Relaxed structures: HfTi2VS8

Biaxial strain was applied to HfTi2VS8 in the (100) plane. Positive strain is tensile. Indices refer to the conventional cell of the ordered crystal (Pmmm). The atoms and the rest of the lattice relaxed, so that the only stress is the imposed one.

HfTi2VS8 (Pmmm), -2% biaxial strain in the (100) plane, spin-polarized, relaxed in PBE:
{"group": "Pmmm", "cell": {"a": 3.535, "b": 8.195, "c": 8.237}, "sites": [["Hf", "1h", 0.5, 0.5, 0.5], ["S", "2o", 0.5, 0.2996, 0], ["S", "2p", 0.5, 0.1916, 0.5], ["S", "2q", 0, 0, 0.1903], ["S", "2r", 0, 0.5, 0.2929], ["Ti", "1c", 0, 0, 0.5], ["Ti", "1e", 0, 0.5, 0], ["V", "1b", 0.5, 0, 0]]}

HfTi2VS8 (Pmmm), -1% biaxial strain in the (100) plane, spin-polarized, relaxed in PBE:
{"group": "Pmmm", "cell": {"a": 3.499, "b": 8.279, "c": 8.321}, "sites": [["Hf", "1h", 0.5, 0.5, 0.5], ["S", "2o", 0.5, 0.2997, 0], ["S", "2p", 0.5, 0.1921, 0.5], ["S", "2q", 0, 0, 0.1903], ["S", "2r", 0, 0.5, 0.2927], ["Ti", "1c", 0, 0, 0.5], ["Ti", "1e", 0, 0.5, 0], ["V", "1b", 0.5, 0, 0]]}

HfTi2VS8 (Pmmm), +1% biaxial strain in the (100) plane, spin-polarized, relaxed in PBE:
{"group": "Pmmm", "cell": {"a": 3.426, "b": 8.446, "c": 8.489}, "sites": [["Hf", "1h", 0.5, 0.5, 0.5], ["S", "2o", 0.5, 0.3002, 0], ["S", "2p", 0.5, 0.1928, 0.5], ["S", "2q", 0, 0, 0.1905], ["S", "2r", 0, 0.5, 0.2924], ["Ti", "1c", 0, 0, 0.5], ["Ti", "1e", 0, 0.5, 0], ["V", "1b", 0.5, 0, 0]]}

HfTi2VS8 (Pmmm), +2% biaxial strain in the (100) plane, spin-polarized, relaxed in PBE:
{"group": "Pmmm", "cell": {"a": 3.401, "b": 8.53, "c": 8.573}, "sites": [["Hf", "1h", 0.5, 0.5, 0.5], ["S", "2o", 0.5, 0.3009, 0], ["S", "2p", 0.5, 0.1927, 0.5], ["S", "2q", 0, 0, 0.1897], ["S", "2r", 0, 0.5, 0.2927], ["Ti", "1c", 0, 0, 0.5], ["Ti", "1e", 0, 0.5, 0], ["V", "1b", 0.5, 0, 0]]}

HfTi2VS8 (Pmmm), +2% biaxial strain in the (100) plane, other dimensions held, spin-polarized, relaxed in PBE:
{"group": "Pmmm", "cell": {"a": 3.464, "b": 8.53, "c": 8.573}, "sites": [["Hf", "1h", 0.5, 0.5, 0.5], ["S", "2o", 0.5, 0.3027, 0], ["S", "2p", 0.5, 0.1913, 0.5], ["S", "2q", 0, 0, 0.1878], ["S", "2r", 0, 0.5, 0.2943], ["Ti", "1c", 0, 0, 0.5], ["Ti", "1e", 0, 0.5, 0], ["V", "1b", 0.5, 0, 0]]}
